Relaxed structures: BiMnO3

In BiMnO3, the spins of the Mn atoms were started parallel, alternating in sign from one plane of Mn to the next, or absent. The atoms, the lattice and the sizes of the moments relaxed in each state.

BiMnO3 (C2/c), spins ferromagnetic, relaxed in r2SCAN (VASP):
{"group": "C2/c", "cell": {"a": 9.588, "b": 5.538, "c": 9.68, "beta": 108.32}, "sites": [["Bi", "8f", 0.1338, 0.2883, 0.1271], ["Mn", "4d", 0.25, 0.25, 0.5], ["Mn", "4e", 0, 0.2599, 0.75], ["O", "8f", 0.0904, 0.3082, 0.5838], ["O", "8f", 0.1493, 0.4632, 0.3421], ["O", "8f", 0.1576, 0.0348, 0.8791]]}

BiMnO3 (C2/c), spins ferromagnetic, relaxed in PBEsol (VASP):
{"group": "C2/c", "cell": {"a": 9.492, "b": 5.495, "c": 9.628, "beta": 108.64}, "sites": [["Bi", "8f", 0.1328, 0.2809, 0.1268], ["Mn", "4d", 0.25, 0.25, 0.5], ["Mn", "4e", 0, 0.2642, 0.75], ["O", "8f", 0.0889, 0.3054, 0.5857], ["O", "8f", 0.1473, 0.4674, 0.3423], ["O", "8f", 0.1537, 0.0365, 0.874]]}

BiMnO3 (C2/c), spins alternating (100) planes, relaxed in r2SCAN (VASP):
{"group": "C2/c", "cell": {"a": 9.609, "b": 5.452, "c": 9.713, "beta": 107.05}, "sites": [["Bi", "8f", 0.1323, 0.2801, 0.123], ["Mn", "4d", 0.25, 0.25, 0.5], ["Mn", "4e", 0, 0.2481, 0.75], ["O", "8f", 0.0912, 0.3111, 0.5768], ["O", "8f", 0.1572, 0.4544, 0.3398], ["O", "8f", 0.1647, 0.0382, 0.8949]]}

BiMnO3 (C2/c), spins alternating (100) planes, relaxed in PBEsol (VASP):
{"group": "C2/c", "cell": {"a": 9.484, "b": 5.392, "c": 9.644, "beta": 107.04}, "sites": [["Bi", "8f", 0.131, 0.2711, 0.1224], ["Mn", "4d", 0.25, 0.25, 0.5], ["Mn", "4e", 0, 0.2508, 0.75], ["O", "8f", 0.09, 0.3083, 0.5783], ["O", "8f", 0.1563, 0.4573, 0.3395], ["O", "8f", 0.1622, 0.039, 0.8939]]}

BiMnO3 (C2/c), no spin, relaxed in r2SCAN (VASP):
{"group": "C2/c", "cell": {"a": 9.394, "b": 5.342, "c": 9.496, "beta": 109.96}, "sites": [["Bi", "8f", 0.1296, 0.2144, 0.6296], ["Mn", "4c", 0.25, 0.25, 0], ["Mn", "4e", 0, 0.2528, 0.25], ["O", "8f", 0.0859, 0.2094, 0.0862], ["O", "8f", 0.143, 0.0136, 0.8456], ["O", "8f", 0.1481, 0.4868, 0.3673]]}

BiMnO3 (C2/c), no spin, relaxed in PBEsol (VASP):
{"group": "C2/c", "cell": {"a": 9.285, "b": 5.283, "c": 9.383, "beta": 108.56}, "sites": [["Bi", "8f", 0.1296, 0.2302, 0.6292], ["Mn", "4c", 0.25, 0.25, 0], ["Mn", "4e", 0, 0.2524, 0.25], ["O", "8f", 0.0853, 0.2166, 0.086], ["O", "8f", 0.146, 0.0117, 0.8451], ["O", "8f", 0.149, 0.4867, 0.3657]]}
